Hexagonal Cs2RbV2F9 from first principles

The starting structure is that of Cs3Fe2F9 (P63/mmc), with Fe replaced by V, and the Cs on one of its sites replaced by Rb.

Method
VASP relaxed the atoms and the lattice in PBE+U, with PBE PAW potentials (F, V_pv, Rb_sv, Cs_sv), a 520 eV cutoff, Gaussian smearing of 0.05 eV, U = 3.25 eV on V d and 4×4×2 k-points along the computed cell's own vectors. r2SCAN was run once at that geometry, with no U, from the same starting spins. The spins are collinear and spin–orbit coupling is left out, so no moment has an orbital part. An atom's moment is the part within a sphere round it, so the atoms' moments needn't add up to the cell's. In a test, such moments on V to Ni lay typically 0.2 to 0.4 μB from measured ordered moments. In a test, a search of spin orders like the one below ended with antiparallel spins for three in four known antiferromagnets, and with parallel ones for seven in eight ferromagnets.

Computing times, on virtual CPUs of a shared server
Method | k-points | Work | Runs | Total CPU time
PBE+U (VASP) | 4×4×2 | 1 cell of 28 atoms, relaxed | 5 | 2.9 h
r2SCAN (VASP) | 4×4×2 | 1 cell of 28 atoms, fixed geometry | 1 | 1.7 h
A total includes any relaxation, mostly from another method's geometry, and further runs for band edges, spin states, other properties or references, whose cells and meshes can differ.

The PBE+U formation energy is against the pure elements, each relaxed by the same method but with no U on V. It includes the fitted corrections of Wang et al. (2021) that the Materials Project uses: −0.462 eV for each F and −1.700 eV for each V. In a test on known compounds, such values lay typically 0.05 eV per atom from measured enthalpies, and over 0.18 in one case of ten. It doesn't show whether the crystal is stable against other compounds.

Results
Net spin moment of the 28-atom cell: PBE+U gives 8.00 μB, r2SCAN gives 8.00 μB
Formation energy: PBE+U gives −3.199 eV/atom
Volume: PBE+U gives 19.27 Å³ per atom

In PBE+U the state given has parallel spins, and a gap at the computed k-points. Its spins started with sizes of 3 μB on V. The crystal was first relaxed from a start with parallel spins, and two other patterns of signs were then tried at that geometry. The first state is the one given. The nearest other had antiparallel spins that cancel, and lay within 1 meV per atom of V of it, above or below. So small a difference leaves the true order open. The relaxation kept the symmetry of the atoms and their starting spins. Any distortions of under 0.02 Å were then averaged out.

Structure
The crystal is hexagonal (P63/mmc). Its 28-atom cell in extended XYZ format, in Å:
28
Lattice="6.3378 0 0 -3.1689 5.4887 0 0 0 15.5097" pbc="T T T"
F 1.281 0.74 11.632
F 0 1.48 3.877
F -1.888 4.749 3.877
F 5.056 0.74 11.632
F 3.169 4.009 11.632
F 1.888 4.749 3.877
F 1.466 0.846 1.507
F 0 1.693 9.262
F -1.703 4.642 9.262
F 4.872 0.846 1.507
F 3.169 3.796 1.507
F 1.703 4.642 14.003
F 0 1.693 14.003
F 1.703 4.642 9.262
F -1.703 4.642 14.003
F 4.872 0.846 6.248
F 1.466 0.846 6.248
F 3.169 3.796 6.248
V 0 0 10.162
V 0 0 2.408
V 0 0 5.347
V 0 0 13.102
Rb 3.169 1.83 3.877
Rb 0 3.659 11.632
Cs 3.169 1.83 14.544
Cs 0 3.659 6.789
Cs 0 3.659 0.966
Cs 3.169 1.83 8.721

Spin moments in μB, in the same order of atoms:
PBE+U: 0.00 0.00 0.00 0.00 0.00 0.00 0.01 0.01 0.01 0.01 0.01 0.01 0.01 0.01 0.01 0.01 0.01 0.01 1.89 1.89 1.89 1.89 0.00 0.00 0.00 0.00 0.00 0.00
r2SCAN: 0.01 0.01 0.01 0.01 0.01 0.01 0.01 0.01 0.01 0.01 0.01 0.01 0.01 0.01 0.01 0.01 0.01 0.01 1.84 1.84 1.84 1.84 0.00 0.00 0.00 0.00 0.00 0.00